Relaxed structures: Zn4P6N12Se

In Zn4P6N12Se, one N atom in 24 was replaced by C, O or As. All runs used one cell of 46 atoms, in which the atoms and the lattice relaxed.

Zn4P6N12Se (I-43m), relaxed in r2SCAN:
{"group": "I-43m", "cell": {"a": 8.225}, "sites": [["N", "24g", 0.0872, 0.359, 0.359], ["P", "12d", 0, 0.25, 0.5], ["Se", "2a", 0, 0, 0], ["Zn", "8c", 0.1717, 0.1717, 0.8283]]}

Zn4P6N12Se (I-43m), relaxed in r2SCAN+D3(BJ):
{"group": "I-43m", "cell": {"a": 8.198}, "sites": [["N", "24g", 0.0878, 0.3592, 0.3592], ["P", "12d", 0, 0.25, 0.5], ["Se", "2a", 0, 0, 0], ["Zn", "8c", 0.171, 0.171, 0.829]]}

C substituting for N in Zn4P6N12Se (I-43m), 1 in 24, spin-polarized, relaxed in r2SCAN:
46
Lattice="0.0103 0.0233 -8.2439 8.2432 -0.0103 -0.0103 0.0103 -8.2439 0.0233" pbc="T T T"
Se 0.064 -8.218 -8.218
P 4.138 -2.041 -8.237
N 2.969 -5.242 -7.527
N 5.314 -2.927 -7.532
C 4.914 -7.077 -7.077
N 7.098 -4.821 -7.105
N 1.172 -3.382 -7.066
N 3.414 -1.181 -7.056
Zn 6.855 -6.827 -6.827
Zn 1.422 -1.4 -6.814
P 8.25 -4.119 -6.189
P 4.119 -0.035 -6.132
Zn 2.693 -5.551 -5.551
Zn 5.547 -2.728 -5.534
N 0.715 -5.284 -5.284
N 7.535 -2.964 -5.281
N 2.969 -7.527 -5.242
N 5.259 -0.766 -5.215
N 7.098 -7.105 -4.821
N 1.166 -1.155 -4.828
P 8.25 -6.189 -4.119
Se 4.115 -4.136 -4.136
P 0.01 -2.057 -4.109
P 2.056 0.006 -4.103
P 6.194 -0.018 -4.109
N 1.172 -7.066 -3.382
N 7.104 -1.168 -3.391
N 7.535 -5.281 -2.964
N 0.735 -2.959 -2.959
N 5.314 -7.532 -2.927
N 2.959 -0.714 -2.949
Zn 5.547 -5.534 -2.728
Zn 2.72 -2.707 -2.707
P 0.01 -4.109 -2.057
P 4.138 -8.237 -2.041
Zn 1.422 -6.814 -1.4
Zn 6.836 -1.406 -1.406
N 3.414 -7.056 -1.181
N 1.166 -4.828 -1.155
N 7.104 -3.391 -1.168
N 4.839 -1.144 -1.144
N 5.259 -5.215 -0.766
N 2.959 -2.949 -0.714
P 4.119 -6.132 -0.035
P 2.056 -4.103 0.006
P 6.194 -4.109 -0.018

C substituting for N in Zn4P6N12Se (I-43m), 1 in 24, spin-polarized, relaxed in PBEsol:
46
Lattice="0.0104 0.0238 -8.2414 8.2422 -0.0104 -0.0104 0.0104 -8.2414 0.0238" pbc="T T T"
Se 0.062 -8.214 -8.214
P 4.138 -2.04 -8.235
N 2.969 -5.237 -7.511
N 5.311 -2.929 -7.514
C 4.924 -7.077 -7.077
N 7.102 -4.836 -7.106
N 1.169 -3.365 -7.067
N 3.4 -1.176 -7.057
Zn 6.85 -6.83 -6.83
Zn 1.418 -1.393 -6.817
P 8.25 -4.118 -6.186
P 4.12 -0.029 -6.132
Zn 2.702 -5.547 -5.547
Zn 5.541 -2.73 -5.527
N 0.732 -5.279 -5.279
N 7.519 -2.967 -5.276
N 2.969 -7.511 -5.237
N 5.254 -0.778 -5.21
N 7.102 -7.106 -4.836
N 1.163 -1.152 -4.841
P 8.25 -6.186 -4.118
Se 4.116 -4.134 -4.134
P 0.01 -2.057 -4.108
P 2.056 0.006 -4.101
P 6.194 -0.017 -4.109
N 1.169 -7.067 -3.365
N 7.106 -1.164 -3.376
N 7.519 -5.276 -2.967
N 0.75 -2.96 -2.96
N 5.311 -7.514 -2.929
N 2.961 -0.729 -2.95
Zn 5.541 -5.527 -2.73
Zn 2.725 -2.711 -2.711
P 0.01 -4.108 -2.057
P 4.138 -8.235 -2.04
Zn 1.418 -6.817 -1.393
Zn 6.84 -1.402 -1.402
N 3.4 -7.057 -1.176
N 1.163 -4.841 -1.152
N 7.106 -3.376 -1.164
N 4.854 -1.142 -1.142
N 5.254 -5.21 -0.778
N 2.961 -2.95 -0.729
P 4.12 -6.132 -0.029
P 2.056 -4.101 0.006
P 6.194 -4.109 -0.017

C substituting for N in Zn4P6N12Se (I-43m), 1 in 24, spin-polarized, relaxed in r2SCAN+D3(BJ):
46
Lattice="0.0105 0.0232 -8.2164 8.2166 -0.0105 -0.0105 0.0105 -8.2164 0.0232" pbc="T T T"
Se 0.065 -8.191 -8.191
P 4.125 -2.035 -8.21
N 2.961 -5.223 -7.497
N 5.296 -2.919 -7.501
C 4.904 -7.056 -7.056
N 7.076 -4.811 -7.084
N 1.168 -3.366 -7.043
N 3.398 -1.176 -7.033
Zn 6.84 -6.809 -6.809
Zn 1.413 -1.39 -6.796
P 8.223 -4.106 -6.169
P 4.106 -0.034 -6.111
Zn 2.689 -5.528 -5.528
Zn 5.524 -2.724 -5.511
N 0.718 -5.265 -5.265
N 7.505 -2.956 -5.262
N 2.961 -7.497 -5.223
N 5.24 -0.769 -5.195
N 7.076 -7.084 -4.811
N 1.161 -1.149 -4.817
P 8.223 -6.169 -4.106
Se 4.102 -4.122 -4.122
P 0.01 -2.05 -4.095
P 2.05 0.006 -4.089
P 6.174 -0.019 -4.096
N 1.168 -7.043 -3.366
N 7.082 -1.163 -3.374
N 7.505 -5.262 -2.956
N 0.739 -2.95 -2.95
N 5.296 -7.501 -2.919
N 2.951 -0.718 -2.94
Zn 5.524 -5.511 -2.724
Zn 2.717 -2.703 -2.703
P 0.01 -4.095 -2.05
P 4.125 -8.21 -2.035
Zn 1.413 -6.796 -1.39
Zn 6.818 -1.396 -1.396
N 3.398 -7.033 -1.176
N 7.082 -3.374 -1.163
N 1.161 -4.817 -1.149
N 4.829 -1.138 -1.138
N 5.24 -5.195 -0.769
N 2.951 -2.94 -0.718
P 4.106 -6.111 -0.034
P 2.05 -4.089 0.006
P 6.174 -4.096 -0.019

C substituting for N in Zn4P6N12Se (I-43m), 1 in 24, spin-polarized, relaxed in HSE06:
46
Lattice="0.0097 0.0229 -8.2543 8.2533 -0.0098 -0.0098 0.0097 -8.2543 0.0229" pbc="T T T"
P 4.141 -2.044 -8.247
N 5.32 -2.93 -7.552
N 2.971 -5.251 -7.547
C 4.911 -7.083 -7.083
N 7.104 -4.815 -7.112
N 1.175 -3.398 -7.073
N 3.428 -1.185 -7.063
Zn 6.868 -6.829 -6.829
Zn 1.428 -1.409 -6.816
P 8.259 -4.124 -6.196
P 4.123 -0.038 -6.138
Zn 2.688 -5.563 -5.563
Zn 5.559 -2.726 -5.547
N 2.971 -7.547 -5.251
N 0.703 -5.293 -5.293
N 7.554 -2.966 -5.288
N 5.267 -0.757 -5.224
N 7.104 -7.112 -4.815
N 1.168 -1.157 -4.823
P 8.259 -6.196 -4.124
Se 4.12 -4.141 -4.141
P 0.01 -2.06 -4.114
P 2.058 0.006 -4.109
P 6.201 -0.018 -4.114
N 1.175 -7.073 -3.398
N 7.11 -1.171 -3.405
N 7.554 -5.288 -2.966
N 0.725 -2.961 -2.961
N 2.961 -0.705 -2.952
N 5.32 -7.552 -2.93
Zn 5.559 -5.547 -2.726
Zn 2.716 -2.703 -2.703
P 0.01 -4.114 -2.06
P 4.141 -8.247 -2.044
Zn 1.428 -6.816 -1.409
Zn 6.836 -1.414 -1.414
N 3.428 -7.063 -1.185
N 1.168 -4.823 -1.157
N 7.11 -3.405 -1.171
N 4.833 -1.146 -1.146
N 5.267 -5.224 -0.757
N 2.961 -2.952 -0.705
P 4.123 -6.138 -0.038
P 2.058 -4.109 0.006
P 6.201 -4.114 -0.018
Se 0.044 0 0

O substituting for N in Zn4P6N12Se (I-43m), 1 in 24, relaxed in r2SCAN:
46
Lattice="0.007 -0.0231 -8.2432 8.2835 -0.007 -0.007 0.007 -8.2432 -0.0231" pbc="T T T"
P 2.073 -4.141 -8.252
P 6.227 -4.151 -8.245
N 2.977 -5.315 -7.54
N 5.314 -2.994 -7.541
O 4.751 -7.103 -7.103
N 7.121 -4.848 -7.082
N 1.185 -3.436 -7.083
N 3.44 -1.188 -7.095
Zn 7.076 -6.875 -6.875
Zn 1.431 -1.452 -6.835
P 8.287 -4.134 -6.196
P 4.097 -0.066 -6.149
Zn 2.712 -5.522 -5.522
Zn 5.59 -2.722 -5.55
N 2.977 -7.54 -5.315
N 0.718 -5.296 -5.296
N 7.579 -2.966 -5.303
N 5.322 -0.701 -5.316
N 7.121 -7.082 -4.848
N 1.17 -1.167 -4.839
P 6.227 -8.245 -4.151
P 2.073 -8.252 -4.141
P 8.287 -6.196 -4.134
Se 4.157 -4.12 -4.12
P 8.284 -2.07 -4.134
N 1.185 -7.083 -3.436
N 7.105 -1.181 -3.432
N 5.314 -7.541 -2.994
N 7.579 -5.303 -2.966
N 0.713 -2.961 -2.961
N 2.979 -0.72 -2.967
Zn 5.59 -5.55 -2.722
Zn 2.706 -2.713 -2.713
P 8.284 -4.134 -2.07
P 4.148 -0.014 -2.075
Zn 1.431 -6.835 -1.452
Zn 6.853 -1.444 -1.444
N 3.44 -7.095 -1.188
N 1.17 -4.839 -1.167
N 7.105 -3.432 -1.181
N 4.862 -1.166 -1.166
N 5.322 -5.316 -0.701
N 2.979 -2.967 -0.72
P 4.097 -6.149 -0.066
Se 0.059 -0.065 -0.065
P 4.148 -2.075 -0.014

O substituting for N in Zn4P6N12Se (I-43m), 1 in 24, relaxed in PBEsol:
46
Lattice="0.0063 -0.0188 -8.2429 8.2672 -0.0063 -0.0063 0.0063 -8.2429 -0.0188" pbc="T T T"
P 2.07 -4.139 -8.249
P 6.213 -4.143 -8.25
N 2.976 -5.306 -7.517
N 5.302 -2.989 -7.524
O 4.789 -7.099 -7.099
N 7.102 -4.865 -7.084
N 1.173 -3.416 -7.088
N 3.413 -1.177 -7.101
Zn 7.046 -6.862 -6.862
Zn 1.419 -1.444 -6.837
P 8.267 -4.134 -6.193
P 4.091 -0.066 -6.144
Zn 2.715 -5.514 -5.514
Zn 5.57 -2.73 -5.543
N 2.976 -7.517 -5.306
N 0.73 -5.297 -5.297
N 7.546 -2.97 -5.295
N 5.305 -0.729 -5.302
N 7.102 -7.084 -4.865
N 1.167 -1.163 -4.857
P 2.07 -8.249 -4.139
P 6.213 -8.25 -4.143
P 8.267 -6.193 -4.134
Se 4.149 -4.116 -4.116
P 8.271 -2.07 -4.133
N 1.173 -7.088 -3.416
N 7.103 -1.174 -3.41
N 5.302 -7.524 -2.989
N 7.546 -5.295 -2.97
N 0.733 -2.964 -2.964
N 2.975 -0.734 -2.969
Zn 5.57 -5.543 -2.73
Zn 2.712 -2.715 -2.715
P 8.271 -4.133 -2.07
P 4.139 -0.014 -2.072
Zn 1.419 -6.837 -1.444
Zn 6.845 -1.437 -1.437
N 3.413 -7.101 -1.177
N 1.167 -4.857 -1.163
N 7.103 -3.41 -1.174
N 4.871 -1.163 -1.163
N 5.305 -5.302 -0.729
N 2.975 -2.969 -0.734
P 4.091 -6.144 -0.066
P 4.139 -2.072 -0.014
Se 0.033 -0.044 -0.044

O substituting for N in Zn4P6N12Se (I-43m), 1 in 24, relaxed in r2SCAN+D3(BJ):
46
Lattice="0.0073 -0.022 -8.2154 8.2522 -0.0073 -0.0073 0.0073 -8.2154 -0.022" pbc="T T T"
P 2.066 -4.127 -8.223
P 6.204 -4.135 -8.219
N 2.969 -5.294 -7.506
N 5.294 -2.983 -7.509
O 4.75 -7.077 -7.077
N 7.093 -4.84 -7.06
N 1.178 -3.418 -7.061
N 3.421 -1.18 -7.074
Zn 7.035 -6.854 -6.854
Zn 1.421 -1.442 -6.817
P 8.255 -4.122 -6.175
P 4.082 -0.066 -6.127
Zn 2.708 -5.497 -5.497
Zn 5.563 -2.718 -5.525
N 2.969 -7.506 -5.294
N 0.722 -5.278 -5.278
N 7.544 -2.958 -5.283
N 5.3 -0.708 -5.295
N 7.093 -7.06 -4.84
N 1.166 -1.162 -4.829
P 2.066 -8.223 -4.127
P 6.204 -8.219 -4.135
P 8.255 -6.175 -4.122
Se 4.143 -4.105 -4.105
P 8.254 -2.064 -4.121
N 1.178 -7.061 -3.418
N 7.083 -1.175 -3.413
N 5.294 -7.509 -2.983
N 7.544 -5.283 -2.958
N 0.719 -2.953 -2.953
N 2.969 -0.723 -2.958
Zn 5.563 -5.525 -2.718
Zn 2.704 -2.709 -2.709
P 8.254 -4.121 -2.064
P 4.133 -0.015 -2.068
Zn 1.421 -6.817 -1.442
Zn 6.833 -1.434 -1.434
N 3.421 -7.074 -1.18
N 1.166 -4.829 -1.162
N 7.083 -3.413 -1.175
N 4.852 -1.161 -1.161
N 5.3 -5.295 -0.708
N 2.969 -2.958 -0.723
P 4.082 -6.127 -0.066
Se 0.051 -0.059 -0.059
P 4.133 -2.068 -0.015

As substituting for N in Zn4P6N12Se (I-43m), 1 in 24, relaxed in r2SCAN:
46
Lattice="0.0312 0.1088 -8.297 8.3489 -0.0311 -0.0311 0.0312 -8.297 0.1088" pbc="T T T"
P 4.203 -1.973 -8.274
N 2.962 -5.157 -7.611
N 5.418 -2.849 -7.594
N 7.261 -4.738 -7.252
N 3.486 -1.157 -7.057
N 1.207 -3.333 -7.047
Zn 7.53 -6.9 -6.9
Zn 1.504 -1.38 -6.769
As 5.272 -6.601 -6.601
P 8.358 -4.11 -6.243
P 4.16 -0.07 -6.049
Zn 2.724 -5.603 -5.603
Zn 5.614 -2.778 -5.559
N 0.661 -5.366 -5.366
N 7.628 -2.998 -5.293
N 2.962 -7.611 -5.157
N 5.297 -0.833 -5.146
N 1.137 -1.14 -4.805
N 7.261 -7.252 -4.738
P 8.358 -6.243 -4.11
Se 4.111 -4.134 -4.134
P 8.342 -2.095 -4.126
P 6.288 -0.059 -4.098
P 2.038 0.022 -4.089
N 7.188 -1.215 -3.383
N 1.207 -7.047 -3.333
N 7.628 -5.293 -2.998
N 0.744 -2.965 -2.965
N 2.966 -0.687 -2.938
N 5.418 -7.594 -2.849
Zn 5.614 -5.559 -2.778
Zn 2.737 -2.692 -2.692
P 8.342 -4.126 -2.095
P 4.203 -8.274 -1.973
Zn 1.504 -6.769 -1.38
Zn 6.865 -1.412 -1.412
N 3.486 -7.057 -1.157
N 7.188 -3.383 -1.215
N 1.137 -4.805 -1.14
N 4.867 -1.13 -1.13
N 5.297 -5.146 -0.833
N 2.966 -2.938 -0.687
P 4.16 -6.049 -0.07
P 6.288 -4.098 -0.059
Se 0.264 -0.125 -0.125
P 2.038 -4.089 0.022

As substituting for N in Zn4P6N12Se (I-43m), 1 in 24, relaxed in PBEsol:
46
Lattice="0.0336 0.1067 -8.2892 8.3481 -0.0335 -0.0335 0.0336 -8.2892 0.1067" pbc="T T T"
P 4.209 -1.975 -8.269
N 2.967 -5.152 -7.585
N 5.42 -2.855 -7.575
N 7.264 -4.762 -7.247
N 3.48 -1.145 -7.061
N 1.203 -3.317 -7.047
Zn 7.52 -6.928 -6.928
Zn 1.511 -1.377 -6.768
As 5.289 -6.545 -6.545
P 8.36 -4.113 -6.239
P 4.164 -0.056 -6.05
Zn 2.724 -5.594 -5.594
Zn 5.609 -2.781 -5.553
N 0.685 -5.354 -5.354
N 7.611 -3.003 -5.29
N 2.967 -7.585 -5.152
N 5.294 -0.846 -5.145
N 7.264 -7.247 -4.762
N 1.136 -1.14 -4.819
P 8.36 -6.239 -4.113
Se 4.114 -4.134 -4.134
P 8.342 -2.098 -4.129
P 6.287 -0.06 -4.101
P 2.038 0.021 -4.086
N 7.192 -1.212 -3.373
N 1.203 -7.047 -3.317
N 7.611 -5.29 -3.003
N 0.759 -2.966 -2.966
N 5.42 -7.575 -2.855
N 2.968 -0.701 -2.937
Zn 5.609 -5.553 -2.781
Zn 2.741 -2.696 -2.696
P 8.342 -4.129 -2.098
P 4.209 -8.269 -1.975
Zn 1.511 -6.768 -1.377
Zn 6.87 -1.415 -1.415
N 7.192 -3.373 -1.212
N 3.48 -7.061 -1.145
N 1.136 -4.819 -1.14
N 4.888 -1.132 -1.132
N 5.294 -5.145 -0.846
N 2.968 -2.937 -0.701
P 4.164 -6.05 -0.056
P 6.287 -4.101 -0.06
Se 0.273 -0.136 -0.136
P 2.038 -4.086 0.021

As substituting for N in Zn4P6N12Se (I-43m), 1 in 24, relaxed in r2SCAN+D3(BJ):
46
Lattice="0.032 0.108 -8.2661 8.3227 -0.0319 -0.0319 0.032 -8.2661 0.108" pbc="T T T"
P 4.192 -1.967 -8.244
N 2.954 -5.139 -7.575
N 5.402 -2.841 -7.56
N 7.243 -4.729 -7.23
N 1.204 -3.315 -7.021
N 3.472 -1.15 -7.034
Zn 7.516 -6.88 -6.88
Zn 1.497 -1.368 -6.748
As 5.265 -6.574 -6.574
P 8.333 -4.096 -6.221
P 4.147 -0.067 -6.028
Zn 2.718 -5.577 -5.577
Zn 5.591 -2.775 -5.534
N 0.666 -5.345 -5.345
N 7.598 -2.99 -5.273
N 2.954 -7.575 -5.139
N 5.278 -0.836 -5.126
N 1.131 -1.134 -4.793
N 7.243 -7.23 -4.729
P 8.333 -6.221 -4.096
Se 4.097 -4.12 -4.12
P 8.316 -2.089 -4.112
P 6.269 -0.06 -4.084
P 2.032 0.023 -4.074
N 7.166 -1.212 -3.366
N 1.204 -7.021 -3.315
N 7.598 -5.273 -2.99
N 0.748 -2.956 -2.956
N 2.958 -0.69 -2.929
N 5.402 -7.56 -2.841
Zn 5.591 -5.534 -2.775
Zn 2.733 -2.687 -2.687
P 8.316 -4.112 -2.089
P 4.192 -8.244 -1.967
Zn 1.497 -6.748 -1.368
Zn 6.847 -1.4 -1.4
N 3.472 -7.034 -1.15
N 7.166 -3.366 -1.212
N 1.131 -4.793 -1.134
N 4.858 -1.126 -1.126
N 5.278 -5.126 -0.836
N 2.958 -2.929 -0.69
P 4.147 -6.028 -0.067
P 6.269 -4.084 -0.06
Se 0.266 -0.129 -0.129
P 2.032 -4.074 0.023

As substituting for N in Zn4P6N12Se (I-43m), 1 in 24, relaxed in HSE06:
46
Lattice="0.0311 0.1094 -8.3088 8.3518 -0.0311 -0.0311 0.0311 -8.3088 0.1094" pbc="T T T"
P 4.204 -1.974 -8.286
N 2.964 -5.167 -7.632
N 5.419 -2.85 -7.616
N 7.255 -4.732 -7.257
N 1.208 -3.35 -7.056
N 3.498 -1.157 -7.067
Zn 7.548 -6.899 -6.899
Zn 1.512 -1.391 -6.773
As 5.272 -6.608 -6.608
P 8.358 -4.116 -6.252
P 4.163 -0.069 -6.058
Zn 2.724 -5.615 -5.615
Zn 5.62 -2.775 -5.573
N 0.646 -5.38 -5.38
N 7.641 -3.001 -5.299
N 2.964 -7.632 -5.167
N 5.3 -0.825 -5.155
N 1.138 -1.142 -4.803
N 7.255 -7.257 -4.732
P 8.358 -6.252 -4.116
Se 4.113 -4.141 -4.141
P 8.345 -2.098 -4.131
P 6.287 -0.059 -4.103
P 2.04 0.023 -4.096
N 1.208 -7.056 -3.35
N 7.188 -1.218 -3.397
N 7.641 -5.299 -3.001
N 0.735 -2.967 -2.967
N 2.965 -0.676 -2.941
N 5.419 -7.616 -2.85
Zn 5.62 -5.573 -2.775
Zn 2.733 -2.689 -2.689
P 8.345 -4.131 -2.098
P 4.204 -8.286 -1.974
Zn 1.512 -6.773 -1.391
Zn 6.861 -1.421 -1.421
N 3.498 -7.067 -1.157
N 7.188 -3.397 -1.218
N 1.138 -4.803 -1.142
N 4.857 -1.133 -1.133
N 5.3 -5.155 -0.825
N 2.965 -2.941 -0.676
P 4.163 -6.058 -0.069
P 6.287 -4.103 -0.059
Se 0.264 -0.125 -0.125
P 2.04 -4.096 0.023
